Relaxed structures from a DFT study of interstitial Cu in SnO2 (P42/mnm)

They can include metastable forms and reference structures, such as a clean host or a free molecule. Learned potentials proposed many of the starting structures, and made any amorphous part.

A periodic cell (CuO48Sn24, charge +1), relaxed in r2SCAN:
73
Lattice="9.5187 0 0 0 9.5187 0 0 0 9.6027" pbc="T T T"
O 1.35 1.576 0.03
O 3.312 3.311 0.003
O 8.079 3.3 0.008
Sn 4.768 4.764 0.004
Sn 9.511 4.753 0.003
O 1.448 6.206 0.002
O 6.2 6.217 0.008
O 3.408 7.944 0.027
Cu 2.381 0.001 0.252
O 3.85 0.941 1.572
O 8.568 0.92 1.628
Sn 7.145 2.41 1.623
Sn 2.408 2.494 1.648
O 5.682 3.835 1.605
O 0.939 3.892 1.622
O 3.819 5.625 1.622
O 8.598 5.683 1.604
Sn 2.35 7.025 1.647
Sn 7.136 7.108 1.623
O 0.9 8.566 1.573
O 5.711 8.596 1.626
Sn 4.746 0.002 3.207
O 1.471 1.46 3.178
O 6.199 1.466 3.2
O 8.063 3.302 3.216
Sn 4.785 4.754 3.226
Sn 9.493 4.764 3.226
O 6.215 6.216 3.216
O 3.289 8.055 3.177
O 8.077 8.052 3.202
Sn 0.013 9.513 3.207
O 3.325 3.312 3.252
O 1.434 6.205 3.252
O 3.811 0.91 4.803
O 8.609 0.92 4.803
Sn 2.36 2.363 4.815
Sn 7.136 2.36 4.807
O 0.913 3.819 4.806
O 5.697 3.832 4.815
O 3.846 5.698 4.806
O 8.581 5.684 4.816
Sn 2.4 7.154 4.814
Sn 7.142 7.156 4.808
O 0.949 8.608 4.802
O 5.669 8.596 4.803
Sn 4.748 0.011 6.399
O 1.469 1.447 6.434
O 6.207 1.464 6.412
O 3.312 3.303 6.39
O 8.071 3.304 6.391
Sn 0.001 4.757 6.397
Sn 4.759 4.76 6.397
O 1.448 6.214 6.39
O 6.209 6.21 6.391
O 3.29 8.071 6.433
O 8.072 8.053 6.413
Sn 0.012 9.507 6.399
O 3.858 0.927 8.038
O 8.571 0.936 7.971
Sn 2.402 2.425 7.99
Sn 7.149 2.424 7.984
O 5.683 3.844 8.006
O 0.935 3.853 8.004
O 3.829 5.668 8.005
O 8.595 5.67 8.006
Sn 2.358 7.092 7.99
Sn 7.129 7.092 7.984
O 0.907 8.595 8.039
O 5.706 8.579 7.969
Sn 9.329 0.004 9.591
O 6.296 1.468 9.601
O 7.982 8.05 9.599
Sn 4.952 9.512 9.589

A periodic cell (CuO48Sn24, charge +3), relaxed in r2SCAN:
73
Lattice="9.5187 0 0 0 9.5187 0 0 0 9.6027" pbc="T T T"
Sn 9.232 0.056 0.005
O 6.337 1.492 0.001
O 3.326 3.327 0.001
O 8.103 3.309 0
Sn 4.792 4.787 0
Sn 9.512 4.779 -0.001
O 1.46 6.232 0
O 6.203 6.252 0.001
O 3.374 8.038 -0.001
O 7.974 8.06 0
O 3.746 0.847 1.444
O 1.024 8.701 1.46
Sn 2.427 2.523 1.647
Sn 7.159 2.464 1.631
O 0.938 3.883 1.604
O 5.697 3.875 1.599
O 3.84 5.678 1.603
O 8.606 5.684 1.599
Sn 2.349 7.038 1.65
Sn 7.149 7.096 1.632
O 5.719 8.59 1.647
O 8.584 0.97 1.652
Sn 0.046 0.039 3.209
O 1.503 1.484 3.166
O 6.154 1.484 3.162
O 3.373 3.317 3.228
O 8.064 3.308 3.233
Sn 4.804 4.797 3.223
Sn 9.494 4.765 3.224
O 1.407 6.245 3.234
O 6.234 6.252 3.23
O 3.28 8.075 3.165
O 8.142 8.076 3.167
Sn 4.735 9.515 3.207
O 3.809 0.911 4.8
O 8.601 0.935 4.803
Sn 7.104 2.35 4.802
Sn 2.391 2.399 4.801
O 0.944 3.849 4.801
O 5.707 3.852 4.801
O 3.837 5.712 4.802
O 8.591 5.705 4.802
Sn 2.395 7.167 4.803
Sn 7.194 7.205 4.801
O 5.701 8.625 4.801
O 0.976 8.651 4.804
Sn 0.047 0.043 6.397
Sn 4.735 0 6.395
O 1.505 1.483 6.437
O 6.159 1.482 6.439
O 3.374 3.317 6.372
O 8.065 3.307 6.37
Sn 4.806 4.794 6.379
Sn 9.495 4.763 6.38
O 1.407 6.245 6.372
O 6.236 6.251 6.372
O 3.282 8.074 6.439
O 8.147 8.074 6.438
O 8.586 0.967 7.957
Sn 2.432 2.523 7.955
Sn 7.16 2.462 7.972
O 0.941 3.881 7.999
O 5.697 3.872 8.005
O 3.843 5.675 7.999
O 8.606 5.683 8.003
Sn 2.354 7.034 7.953
Sn 7.15 7.095 7.972
O 5.721 8.588 7.951
O 3.759 0.856 8.149
O 1.039 8.71 8.157
Cu 2.391 0.018 9.6
O 1.406 1.518 9.601
Sn 5.072 9.499 9.599

A periodic cell (CuO48Sn24, charge -1), relaxed in r2SCAN:
73
Lattice="9.5187 0 0 0 9.5187 0 0 0 9.6027" pbc="T T T"
Sn 4.968 0.018 0.003
Sn 9.348 0.03 0.005
O 6.31 1.494 0.001
O 3.319 3.336 0.001
O 8.103 3.318 0.001
Sn 0.004 4.777 0.002
Sn 4.774 4.786 0.001
O 1.458 6.22 0.002
O 6.201 6.241 0.001
O 3.465 7.921 0.001
O 7.989 8.08 0.002
O 3.877 0.98 1.569
O 8.574 0.951 1.64
Sn 7.162 2.441 1.623
Sn 2.409 2.471 1.626
O 0.95 3.894 1.612
O 5.706 3.866 1.598
O 3.822 5.655 1.619
O 8.596 5.698 1.604
Sn 2.372 7.087 1.627
Sn 7.14 7.123 1.62
O 0.905 8.586 1.566
O 5.73 8.616 1.636
Sn 0.024 0.007 3.205
Sn 4.756 0.037 3.203
O 1.475 1.466 3.174
O 6.21 1.491 3.199
O 3.331 3.321 3.233
O 8.087 3.326 3.217
Sn 0 4.788 3.217
Sn 4.781 4.772 3.216
O 1.45 6.236 3.234
O 6.212 6.236 3.214
O 3.307 8.091 3.174
O 8.088 8.07 3.199
O 3.814 0.931 4.804
O 8.614 0.938 4.805
Sn 2.364 2.382 4.801
Sn 7.152 2.382 4.802
O 0.928 3.842 4.8
O 5.718 3.853 4.8
O 3.853 5.717 4.804
O 8.583 5.709 4.804
Sn 2.417 7.179 4.802
Sn 7.146 7.178 4.801
O 0.965 8.627 4.802
O 5.686 8.625 4.799
Sn 0.023 0.009 6.401
Sn 4.757 0.035 6.4
O 1.476 1.468 6.431
O 6.212 1.49 6.405
O 3.333 3.323 6.367
O 8.086 3.326 6.388
Sn 4.784 4.771 6.387
Sn 9.516 4.788 6.387
O 1.45 6.233 6.368
O 6.213 6.238 6.391
O 3.308 8.088 6.432
O 8.088 8.072 6.405
O 3.878 0.98 8.037
O 8.576 0.95 7.972
Sn 7.162 2.44 7.982
Sn 2.41 2.479 7.975
O 0.95 3.896 7.988
O 5.706 3.866 8.002
O 3.82 5.648 7.987
O 8.597 5.7 8.006
Sn 2.371 7.078 7.975
Sn 7.141 7.125 7.986
O 0.903 8.58 8.034
O 5.728 8.616 7.966
O 1.353 1.586 9.6
Cu 2.425 9.516 9.56

A periodic cell (CuO48Sn24, charge +2, atomic moments summing to 1 μB), relaxed in r2SCAN:
73
Lattice="9.5187 0 0 0 9.5187 0 0 0 9.6027" pbc="T T T"
Cu 2.38 -0.001 0.026
Sn 9.257 0.039 0.009
O 6.309 1.466 0.008
O 1.355 1.553 0.012
O 3.313 3.309 0.008
O 8.092 3.281 0.011
Sn 9.508 4.749 0.009
Sn 4.77 4.768 0.009
O 1.447 6.209 0.008
O 6.186 6.236 0.011
O 3.404 7.964 0.012
O 7.97 8.051 0.008
Sn 5.021 9.477 0.007
O 3.765 0.85 1.499
O 0.99 8.664 1.503
Sn 7.142 2.433 1.637
Sn 2.404 2.483 1.645
O 0.936 3.878 1.622
O 5.687 3.853 1.605
O 3.823 5.64 1.623
O 8.592 5.665 1.605
Sn 2.354 7.034 1.645
Sn 7.136 7.085 1.636
O 8.558 0.931 1.658
O 5.721 8.587 1.657
Sn 0.034 0.002 3.212
O 1.476 1.467 3.181
O 6.154 1.477 3.186
O 3.354 3.283 3.235
O 8.06 3.291 3.235
Sn 4.788 4.762 3.23
Sn 9.49 4.755 3.23
O 1.406 6.234 3.236
O 6.218 6.227 3.235
O 3.283 8.05 3.181
O 8.123 8.04 3.186
Sn 4.726 9.513 3.211
O 3.794 0.892 4.81
O 8.594 0.902 4.811
Sn 7.112 2.336 4.811
Sn 2.369 2.375 4.811
O 0.934 3.838 4.81
O 5.701 3.833 4.811
O 3.826 5.679 4.81
O 8.578 5.684 4.812
Sn 2.391 7.142 4.812
Sn 7.166 7.181 4.811
O 0.966 8.625 4.811
O 5.685 8.614 4.81
Sn 0.033 0.003 6.41
O 1.476 1.466 6.439
O 6.157 1.476 6.436
O 3.351 3.285 6.389
O 8.061 3.29 6.385
Sn 4.785 4.763 6.392
Sn 9.493 4.754 6.393
O 1.409 6.232 6.39
O 6.218 6.226 6.385
O 8.123 8.041 6.437
O 3.284 8.052 6.439
Sn 4.727 9.515 6.409
O 8.561 0.934 7.964
Sn 7.144 2.435 7.986
Sn 2.405 2.476 7.978
O 0.932 3.868 8
O 5.688 3.855 8.016
O 3.829 5.649 8.001
O 8.59 5.662 8.016
Sn 2.357 7.04 7.978
Sn 7.134 7.082 7.985
O 5.717 8.582 7.962
O 3.771 0.851 8.118
O 0.996 8.67 8.122

A periodic cell (CuO48Sn24, charge +1), relaxed in r2SCAN:
73
Lattice="9.5187 0 0 0 9.5187 0 0 0 9.6027" pbc="T T T"
Sn 9.5 0.015 0.022
O 1.458 1.445 0.035
O 6.234 1.46 0.004
Sn 4.806 4.753 0.012
Sn 9.512 4.779 0.009
O 6.248 6.212 0.004
O 3.33 8.09 0.038
O 8.077 8.07 0.003
Sn 4.811 9.513 0.022
O 3.859 0.936 1.6
O 8.606 0.934 1.614
Sn 2.414 2.397 1.603
Sn 7.161 2.391 1.602
O 5.699 3.836 1.612
O 0.957 3.851 1.582
O 3.84 5.676 1.585
O 8.617 5.689 1.614
Sn 2.386 7.133 1.606
Sn 7.161 7.137 1.603
O 0.937 8.592 1.599
O 5.708 8.591 1.612
Sn 0.033 0.006 3.199
Sn 4.768 0.003 3.2
O 6.229 1.448 3.186
O 1.469 1.478 3.197
O 3.314 3.327 3.206
O 8.104 3.289 3.201
Sn 0.035 4.745 3.197
Sn 4.765 4.785 3.197
O 1.486 6.202 3.208
O 6.215 6.237 3.201
O 3.328 8.051 3.199
O 8.088 8.08 3.189
O 3.847 0.921 4.8
O 8.614 0.925 4.795
Sn 7.151 2.347 4.778
Sn 2.397 2.382 4.795
O 5.729 3.827 4.754
O 0.945 3.861 4.841
O 3.856 5.668 4.842
O 8.584 5.697 4.752
Sn 2.401 7.144 4.797
Sn 7.164 7.177 4.779
O 0.949 8.604 4.801
O 5.701 8.6 4.798
Sn 0 0.007 6.39
Sn 4.794 0.001 6.389
O 1.47 1.451 6.392
O 6.226 1.458 6.402
O 3.398 3.236 6.404
O 8.02 3.309 6.386
Sn 4.919 4.74 6.367
Sn 9.397 4.789 6.367
O 6.299 6.213 6.387
O 1.393 6.282 6.402
O 3.318 8.079 6.395
O 8.088 8.069 6.402
Cu 2.433 4.771 7.405
O 3.853 0.86 8.014
O 8.611 0.934 8
Sn 2.391 2.239 8.027
Sn 7.159 2.365 8.009
O 0.85 3.767 7.982
O 5.713 3.83 8.009
O 8.592 5.692 8.01
O 3.976 5.796 7.999
Sn 7.155 7.162 8.01
Sn 2.4 7.288 8.031
O 5.699 8.59 8
O 0.94 8.669 8.014
O 3.321 3.3 9.573
O 8.074 3.314 9.601
O 1.468 6.237 9.579

A periodic cell (CuO48Sn24, charge +3, atomic moments summing to 1.9 μB), relaxed in r2SCAN:
73
Lattice="9.5187 0 0 0 9.5187 0 0 0 9.6027" pbc="T T T"
Cu 2.392 0.017 0
Sn 9.229 0.1 0
O 6.312 1.485 0
O 1.355 1.582 0
O 3.336 3.324 0
O 8.116 3.28 0
Sn 4.798 4.787 0
Sn 9.506 4.776 0
O 1.45 6.237 0
O 6.189 6.28 0
O 3.432 7.975 0
O 7.992 8.073 0
Sn 5.076 9.459 0.001
O 3.696 0.811 1.414
O 1.091 8.747 1.413
Sn 2.403 2.53 1.634
Sn 7.149 2.456 1.631
O 0.943 3.913 1.612
O 5.716 3.885 1.596
O 3.841 5.648 1.612
O 8.589 5.673 1.595
Sn 2.381 7.029 1.635
Sn 7.157 7.099 1.631
O 8.56 0.949 1.667
O 5.743 8.608 1.669
Sn 0.05 0.046 3.213
O 1.488 1.499 3.169
O 6.127 1.496 3.162
O 3.387 3.29 3.216
O 8.071 3.296 3.232
Sn 4.808 4.787 3.223
Sn 9.491 4.773 3.223
O 1.395 6.271 3.218
O 6.23 6.261 3.231
O 3.295 8.06 3.168
O 8.174 8.059 3.164
Sn 4.73 9.512 3.213
O 3.788 0.896 4.802
O 8.583 0.921 4.802
Sn 7.1 2.348 4.802
Sn 2.393 2.409 4.802
O 0.957 3.87 4.801
O 5.716 3.858 4.801
O 3.825 5.691 4.802
O 8.583 5.702 4.802
Sn 2.392 7.158 4.801
Sn 7.196 7.208 4.801
O 5.716 8.637 4.801
O 0.993 8.665 4.801
Sn 0.051 0.046 6.39
O 1.488 1.499 6.434
O 6.126 1.498 6.441
O 3.388 3.288 6.387
O 8.071 3.296 6.371
Sn 4.808 4.787 6.38
Sn 9.491 4.773 6.379
O 1.396 6.27 6.384
O 6.229 6.261 6.372
O 3.294 8.061 6.436
O 8.173 8.06 6.439
Sn 4.73 9.512 6.39
O 8.56 0.95 7.936
O 5.744 8.609 7.935
Sn 2.404 2.53 7.969
Sn 7.149 2.456 7.972
O 0.943 3.912 7.991
O 5.716 3.885 8.008
O 3.842 5.648 7.992
O 8.589 5.673 8.007
Sn 2.381 7.028 7.968
Sn 7.156 7.099 7.972
O 3.693 0.81 8.191
O 1.088 8.747 8.188

A periodic cell (CuO96Sn48, charge +3), relaxed in r2SCAN:
145
Lattice="-9.5187 -9.5187 0 9.5187 -9.5187 0 0 -9.5187 9.6027" pbc="T T T"
O 1.388 -17.548 0
O -1.436 -15.763 0
Sn -4.746 -14.285 0
Sn -0.011 -14.273 0
Sn 4.765 -14.267 0
O -3.322 -12.795 0
O 1.451 -12.837 0
O 3.313 -10.989 0
O -1.512 -10.939 0
Sn -0.006 -9.509 0
Sn 4.767 -9.53 0
Sn 9.218 -9.49 0.002
O 1.449 -8.051 0
O 6.274 -8.101 0
O -3.253 -8.005 0
O -6.216 -6.22 0
O -1.451 -6.196 0
O 3.311 -6.203 0
Sn -0.003 -4.772 0
O -3.305 -3.325 0
O 1.459 -3.301 0
O -1.503 -1.517 0
O -8.496 -10.356 1.461
O -5.788 -8.689 1.451
O -0.938 -18.094 1.65
Sn -2.404 -16.628 1.614
O -3.831 -15.184 1.6
O 0.913 -15.2 1.6
O -5.67 -13.357 1.6
O -0.926 -13.374 1.6
O 3.821 -13.375 1.606
Sn -2.353 -11.929 1.614
Sn 2.373 -11.9 1.594
Sn 7.112 -11.941 1.617
O -3.818 -10.461 1.649
O 5.696 -10.457 1.601
O 0.913 -10.449 1.59
O -0.934 -8.583 1.602
O 3.848 -8.591 1.59
Sn -2.35 -7.099 1.617
Sn 2.389 -7.14 1.594
O -3.842 -5.686 1.603
O 0.94 -5.665 1.606
O -0.915 -3.836 1.603
Sn 2.41 -16.541 1.651
Sn -7.17 -12.017 1.652
O -1.404 -20.498 3.168
Sn 0.029 -19.022 3.218
O -3.319 -17.582 3.199
O 1.493 -17.581 3.176
O -6.203 -15.73 3.194
O -1.458 -15.74 3.21
O 3.35 -15.747 3.237
Sn -4.742 -14.281 3.215
Sn -0.015 -14.277 3.216
Sn 4.774 -14.262 3.209
O -8.104 -12.815 3.239
O -3.299 -12.818 3.21
O 1.446 -12.828 3.194
O 6.223 -12.819 3.224
O -6.25 -10.978 3.176
O -1.438 -10.977 3.2
O 3.305 -10.976 3.189
Sn -4.786 -9.538 3.218
Sn 0.006 -9.515 3.188
Sn 4.757 -9.525 3.188
O -3.356 -8.058 3.166
O 1.457 -8.064 3.189
O -1.461 -6.222 3.225
Sn -0.013 -4.779 3.21
Sn -2.357 -21.396 4.803
Sn 2.383 -21.415 4.83
O 0.941 -19.948 4.8
O -0.925 -18.118 4.806
O 3.819 -18.132 4.799
Sn -2.4 -16.681 4.8
Sn 2.379 -16.664 4.829
O -8.589 -15.211 4.807
O -3.829 -15.206 4.807
O 0.93 -15.21 4.796
O 5.69 -15.207 4.795
O -0.928 -13.352 4.807
O 8.591 -13.353 4.796
O -5.686 -13.348 4.796
O 3.832 -13.349 4.807
Sn -2.356 -11.877 4.801
Sn 2.383 -11.896 4.774
O -3.832 -10.441 4.806
O 0.943 -10.427 4.805
O 5.686 -10.441 4.797
O -0.925 -8.6 4.797
O 3.82 -8.611 4.803
Sn -2.401 -7.164 4.803
Sn 2.379 -7.145 4.774
Sn -0.015 -23.796 6.388
O 1.446 -22.347 6.41
O -1.439 -20.495 6.404
O 3.305 -20.495 6.414
Sn -4.787 -19.055 6.385
Sn 0.005 -19.034 6.416
Sn 4.756 -19.044 6.415
O -3.353 -17.579 6.436
O 1.457 -17.583 6.414
O 6.199 -17.582 6.404
O -6.171 -15.744 6.364
O -1.461 -15.739 6.378
O 3.316 -15.731 6.409
O 8.06 -15.74 6.393
Sn -4.744 -14.261 6.394
Sn -0.012 -14.297 6.394
Sn 4.777 -14.283 6.387
O -3.295 -12.818 6.379
O 1.412 -12.812 6.365
O 6.22 -12.819 6.394
O -1.4 -10.982 6.437
O 3.269 -10.978 6.427
Sn 0.029 -9.502 6.386
O 1.493 -8.062 6.427
O 0.913 -24.72 8.003
O -0.926 -22.893 8.003
O 3.822 -22.894 7.997
Sn -2.353 -21.449 7.989
Sn 2.372 -21.419 8.009
O -3.819 -19.982 7.953
O 0.913 -19.968 8.013
O 5.696 -19.975 8.002
O -0.934 -18.102 8.001
O 3.848 -18.109 8.013
O 8.58 -18.098 7.955
Sn 2.389 -16.659 8.008
Sn -2.35 -16.617 7.986
Sn 7.115 -16.629 7.989
Sn -7.107 -16.54 7.95
O -3.842 -15.205 8
O 0.94 -15.184 7.997
O 5.687 -15.184 8.004
O -0.915 -13.355 8
O 3.849 -13.359 8.003
Sn 2.351 -12.019 7.951
Sn -2.406 -11.941 7.986
O -5.78 -18.203 8.143
O 1.031 -10.351 8.152
O -6.145 -20.53 9.602
Sn -4.457 -19.068 9.601
Cu -7.138 -19.039 9.601

A periodic cell (CuO96Sn48, charge +3, atomic moments summing to 1.9 μB), relaxed in r2SCAN:
145
Lattice="-9.5187 -9.5187 0 9.5187 -9.5187 0 0 -9.5187 9.6027" pbc="T T T"
O 1.335 -17.489 0
O -1.427 -15.776 0
O 3.302 -15.733 0
Sn -4.743 -14.289 0
Sn -0.016 -14.27 0
Sn 4.763 -14.264 0
O -3.333 -12.783 0
O 1.444 -12.829 0
O -6.095 -11.071 0
O 3.314 -10.99 0
O -1.517 -10.94 0
Sn -4.456 -9.59 0
Cu -7.14 -9.521 0
Sn -0.012 -9.507 0
Sn 4.77 -9.533 0
Sn 9.215 -9.45 0
O 6.276 -8.099 0
O -3.279 -8.014 0
O 1.445 -8.05 0
O -1.452 -6.208 0
O 3.315 -6.212 0
Sn -0.004 -4.777 0
O -3.307 -3.314 0
O 1.457 -3.307 0
O -1.48 -1.508 0
O -8.438 -10.317 1.418
O -5.844 -8.724 1.415
Sn -2.406 -16.628 1.619
Sn 2.38 -16.534 1.636
O -3.824 -15.183 1.6
O 0.907 -15.174 1.609
O -5.668 -13.386 1.609
O -0.935 -13.376 1.6
O 3.819 -13.372 1.605
Sn -7.141 -12.025 1.636
Sn -2.354 -11.931 1.619
Sn 2.37 -11.898 1.595
Sn 7.119 -11.935 1.612
O 5.702 -10.451 1.606
O 0.913 -10.445 1.589
O -0.943 -8.589 1.606
O 3.846 -8.595 1.589
Sn -2.36 -7.105 1.612
Sn 2.388 -7.142 1.595
O -3.84 -5.681 1.598
O 0.94 -5.669 1.605
O -0.92 -3.842 1.599
O -0.954 -18.106 1.666
O -3.805 -10.452 1.666
O -1.385 -20.504 3.162
Sn 0.03 -19.013 3.224
O -3.328 -17.576 3.205
O 1.481 -17.572 3.176
O 3.349 -15.759 3.221
O -6.199 -15.739 3.198
O -1.459 -15.74 3.216
Sn -4.739 -14.289 3.221
Sn -0.02 -14.27 3.221
Sn 4.771 -14.264 3.203
O -8.108 -12.802 3.221
O -3.301 -12.819 3.216
O 1.439 -12.82 3.197
O 6.221 -12.814 3.218
O -6.241 -10.988 3.176
O -1.432 -10.983 3.205
O 3.305 -10.978 3.193
Sn -4.79 -9.546 3.224
Sn 0.006 -9.517 3.188
Sn 4.753 -9.524 3.188
O -3.376 -8.054 3.162
O 1.455 -8.063 3.193
O -1.463 -6.226 3.219
Sn -0.012 -4.777 3.203
Sn -2.356 -21.398 4.797
Sn 2.379 -21.419 4.823
O -3.826 -19.957 4.792
O 0.947 -19.941 4.795
O -0.934 -18.121 4.811
O 3.811 -18.137 4.794
Sn -2.404 -16.68 4.805
Sn 2.38 -16.659 4.823
O -8.587 -15.204 4.803
O -3.83 -15.205 4.815
O 0.932 -15.204 4.8
O 5.689 -15.206 4.787
O -5.691 -13.356 4.8
O -0.93 -13.353 4.815
O 3.828 -13.356 4.803
O 8.589 -13.354 4.787
Sn -2.356 -11.879 4.806
Sn 2.379 -11.901 4.78
O -3.827 -10.439 4.811
O 0.948 -10.422 4.808
O -0.933 -8.602 4.792
O 3.812 -8.618 4.808
Sn -2.404 -7.162 4.797
Sn 2.38 -7.14 4.78
Sn -0.02 -23.789 6.382
O 1.439 -22.338 6.405
O -1.432 -20.502 6.398
O 3.304 -20.497 6.41
Sn -4.79 -19.064 6.379
Sn 0.006 -19.035 6.415
Sn 4.753 -19.043 6.414
O -3.375 -17.574 6.441
O 1.454 -17.581 6.41
O 6.191 -17.576 6.397
O -6.17 -15.758 6.382
O -1.462 -15.745 6.384
O 3.319 -15.74 6.405
O 8.06 -15.74 6.386
Sn -4.748 -14.263 6.4
Sn -0.012 -14.296 6.399
Sn 4.779 -14.289 6.382
O -3.297 -12.814 6.384
O 1.41 -12.801 6.382
O 6.218 -12.819 6.387
O -1.383 -10.987 6.441
O 3.278 -10.988 6.427
Sn 0.03 -9.495 6.379
O 1.481 -8.053 6.427
O -3.805 -19.972 7.936
O 8.564 -18.107 7.937
O 0.908 -24.692 7.994
O -0.935 -22.895 8.003
O 3.819 -22.89 7.997
Sn -2.354 -21.45 7.984
Sn 2.37 -21.417 8.008
O 0.913 -19.964 8.014
O 5.702 -19.97 7.997
O -0.944 -18.108 7.997
O 3.846 -18.114 8.014
Sn 2.388 -16.661 8.007
Sn -2.359 -16.624 7.99
Sn 7.113 -16.628 7.984
Sn -7.138 -16.534 7.967
O -3.84 -15.199 8.004
O 0.94 -15.188 7.997
O 5.694 -15.184 8.003
O -0.92 -13.36 8.004
O 3.851 -13.386 7.994
Sn 2.378 -12.025 7.967
Sn -2.4 -11.935 7.99
O -5.841 -18.242 8.185
O 1.083 -10.317 8.187

A periodic cell (CuO48Sn24, charge +2, atomic moments summing to 1 μB), relaxed in r2SCAN:
73
Lattice="9.5187 0 0 0 9.5187 0 0 0 9.6027" pbc="T T T"
Sn 4.729 0.107 0.014
Sn 4.789 4.632 0.014
O 1.417 6.198 0.016
O 8.108 8.051 0.013
O 3.856 5.654 1.543
O 0.985 8.597 1.549
O 5.662 8.597 1.542
O 3.784 0.901 1.609
O 8.597 0.895 1.593
Sn 2.344 2.372 1.595
Sn 7.172 2.36 1.594
O 0.922 3.84 1.592
O 5.732 3.832 1.61
O 8.531 5.654 1.551
Sn 2.414 7.117 1.574
Sn 7.101 7.131 1.57
O 1.433 1.444 3.177
O 6.209 1.436 3.175
O 3.307 3.294 3.175
O 8.081 3.288 3.178
Sn 4.744 4.747 3.183
Sn 9.491 4.786 3.173
O 1.458 6.214 3.173
O 6.168 6.23 3.172
O 3.348 8.017 3.172
O 8.058 8.034 3.167
Sn 0.025 9.464 3.172
Sn 4.769 9.496 3.181
O 8.595 0.897 4.748
O 0.924 3.838 4.75
O 3.793 0.898 4.756
Sn 2.355 2.374 4.758
Sn 7.16 2.354 4.76
O 5.729 3.833 4.758
O 3.862 5.666 4.812
O 8.538 5.656 4.792
Sn 2.413 7.121 4.771
Sn 7.107 7.128 4.769
O 0.982 8.598 4.793
O 5.661 8.582 4.808
Sn -0.001 0.042 6.346
Sn 4.732 0.074 6.348
Sn -0.001 4.695 6.347
O 1.414 6.191 6.324
O 8.105 8.066 6.318
O 1.448 1.466 6.377
O 6.206 1.469 6.369
O 3.313 3.259 6.367
O 8.069 3.269 6.377
Sn 4.789 4.653 6.351
O 6.172 6.263 6.493
O 3.361 7.981 6.481
O 3.819 0.915 7.976
O 8.567 0.889 7.977
Sn 2.365 2.378 7.974
Sn 7.158 2.353 7.975
O 0.947 3.84 7.976
O 5.695 3.809 7.978
O 3.743 5.579 7.987
O 8.679 5.655 7.972
Sn 2.124 7.087 7.968
Cu 4.762 7.127 8.047
Sn 7.395 7.172 7.964
O 0.842 8.6 7.971
O 5.778 8.675 7.987
O 6.138 6.273 9.465
O 3.372 7.983 9.466
Sn 0.003 0.037 9.599
O 1.45 1.46 9.572
O 6.201 1.491 9.59
O 3.321 3.239 9.591
O 8.07 3.273 9.573
Sn 9.516 4.703 9.598

A periodic cell (CuO48Sn24, charge +1), relaxed in r2SCAN:
73
Lattice="9.5187 0 0 0 9.5187 0 0 0 9.6027" pbc="T T T"
O 3.341 3.286 0.011
O 8.074 3.301 0.03
Sn 4.798 4.743 0.002
Sn 0.015 4.759 0.002
O 1.471 6.215 0.008
O 6.252 6.203 0.031
O 3.862 0.912 1.604
O 8.608 0.884 1.592
Sn 2.396 2.332 1.587
Sn 7.141 2.299 1.578
O 0.976 3.819 1.574
O 5.689 3.818 1.641
O 3.83 5.682 1.575
O 8.647 5.696 1.634
Sn 2.412 7.171 1.584
Sn 7.186 7.205 1.578
O 0.945 8.589 1.605
O 5.719 8.619 1.594
O 1.468 1.442 3.206
O 6.234 1.436 3.206
O 8.196 3.17 3.205
O 3.247 3.285 3.206
Sn 0.216 4.743 3.204
Cu 7.168 4.745 3.211
Sn 4.593 4.761 3.206
O 1.561 6.22 3.206
O 6.135 6.322 3.207
O 3.342 8.058 3.205
O 8.091 8.068 3.205
Sn 0.029 9.518 3.205
Sn 4.78 9.506 3.205
O 3.861 0.913 4.805
O 8.607 0.883 4.818
Sn 2.397 2.333 4.825
Sn 7.14 2.299 4.835
O 0.977 3.819 4.833
O 5.682 3.813 4.773
O 3.833 5.685 4.837
O 8.637 5.688 4.773
Sn 2.413 7.173 4.826
Sn 7.185 7.206 4.833
O 0.944 8.588 4.804
O 5.716 8.616 4.816
O 1.478 1.444 6.42
O 6.226 1.442 6.436
O 3.339 3.288 6.401
O 8.074 3.3 6.382
Sn 4.796 4.742 6.409
Sn 0.015 4.758 6.406
O 1.47 6.215 6.4
O 6.252 6.203 6.381
O 3.33 8.062 6.42
O 8.099 8.061 6.436
Sn 0.037 9.507 6.419
Sn 4.775 9.512 6.418
O 3.85 0.92 8.006
O 8.63 0.931 8.006
Sn 2.41 2.389 8.007
Sn 7.183 2.385 8.008
O 0.937 3.828 8.005
O 5.731 3.837 8.006
O 3.872 5.671 8.007
O 8.598 5.662 8.005
Sn 2.402 7.11 8.006
Sn 7.145 7.113 8.009
O 0.96 8.579 8.005
O 5.699 8.568 8.005
O 1.478 1.444 9.594
O 6.226 1.442 9.579
O 3.331 8.059 9.593
O 8.099 8.063 9.578
Sn 0.038 9.508 9.591
Sn 4.776 9.51 9.591
